Crystal record: HfZrC (Pmn21)

The starting structure is that of Zr2N (P4_2/mnm), with half of the Zr replaced by Hf and N replaced by C in one ordered arrangement.

The DFT code relaxed the cell in LDA, with the DFT code's soft PAW datasets, plane waves to 420 eV, Gaussian smearing of 0.1 eV. That geometry also served for r2SCAN. A copy was also relaxed with the machine-learned potential PET-OMat-S.

Computing times, on virtual CPUs of a shared Intel Xeon (Granite Rapids) server
Method | k-points | One run
LDA | 11×7×7 | 2.7 min on 1 CPU
r2SCAN | 11×7×7 | 4.1 min on 1 CPU
PET-OMat-S | n/a | under 1 s on 1 CPU
One run is the wall time to compute the 6-atom cell from scratch, at fixed geometry with those k-points, plus any analysis of its bands, orbitals and charges, which differs between methods.

The density of states is a broadened average over interpolated bands, and can be 20% or more from the value at the Fermi level itself. The formation energy's elemental references include diamond-cubic C.

Formation energy (eV/atom): LDA gives −0.638, PET-OMat-S gives −0.646
Volume per atom (Å³): LDA gives 15.99, PET-OMat-S gives 16.81
Bulk modulus (GPa): LDA gives 182, PET-OMat-S gives 164
Density of states at E_F (states/eV per atom): LDA gives 0.68, r2SCAN gives 0.59
Shear modulus (GPa): LDA gives 89, PET-OMat-S gives 93
Debye temperature from elasticity (K): LDA gives 399, PET-OMat-S gives 410
Highest phonon at Γ (cm⁻¹): LDA gives 629, PET-OMat-S gives 591

It has no band gap in LDA, and the states at the Fermi level are mainly Zr d and Hf d.

At 0 K, LDA finds no imaginary vibration at the zone centre.

The crystal is orthorhombic (Pmn21). Its primitive cell in POSCAR format:
HfZrC
1.0
-3.3185 0 0
0 5.377 0
0 0 -5.3751
C Zr Hf
2 2 2
Direct
0 0.743 0.0013
0.5 0.257 0.5013
0 0.0462 0.2967
0.5 0.9538 0.7967
0 0.4527 0.702
0.5 0.5473 0.202